Rh3Cu5 (Cmmm)

Rh3Cu5 was modelled from Ir3Ni5 (Cmmm) by replacing Ir by Rh, then replacing Ni by Cu.

Structure relaxed by PBEsol in the program VASP. Also run on that structure: rMS-RPBEl (VASP). Relaxed separately: the machine-learned potential SevenNet-l3i5.

Computing times, on virtual CPUs of a shared Intel Xeon server
Method | k-points | One run
PBEsol (VASP) | 8×8×11 | 3.1 min on 8 CPUs
rMS-RPBEl (VASP) | 8×8×11 | 5.5 min on 16 CPUs
SevenNet-l3i5 | n/a | under 1 s on 1 CPU
One run is the wall time to compute the 8-atom cell from scratch, at fixed geometry with those k-points, plus any analysis of its bands, orbitals and charges, which differs between methods.

rMS-RPBEl is a regularised meta-GGA “made simple”, meant for molecules on metals. The density of states is a broadened average over interpolated bands, and can be 20% or more from the value at the Fermi level itself. The spins were started parallel, and another order may lie lower.

Property | PBEsol | SevenNet-l3i5 | rMS-RPBEl
Formation energy (eV/atom) | 0.110 | 0.093 | n/a
Spin moment per atom (μB) | 0.14 | n/a | 0.23
Volume per atom (Å³) | 12.34 | 12.97 | n/a
Bulk modulus (GPa) | n/a | 158 | n/a
Density of states within 0.4 eV of E_F (states/eV per atom) | 1.12 | n/a | 1.02

It has no band gap in PBEsol, and the states at the Fermi level are mainly Rh d and Cu d.

At 0 K, SevenNet-l3i5 finds no imaginary vibration in a supercell of 64 atoms. In PBEsol it is unstable against its elements.

The crystal is orthorhombic, Cmmm (No. 65), with a = 7.263 Å, b = 7.392 Å, c = 3.678 Å. Its sites are Cu 2a (0, 0, 0), 4e (1/4, 1/4, 0), 4h (0.243, 0, 1/2); Rh 2b (0, 1/2, 0), 4j (0, 0.251, 1/2).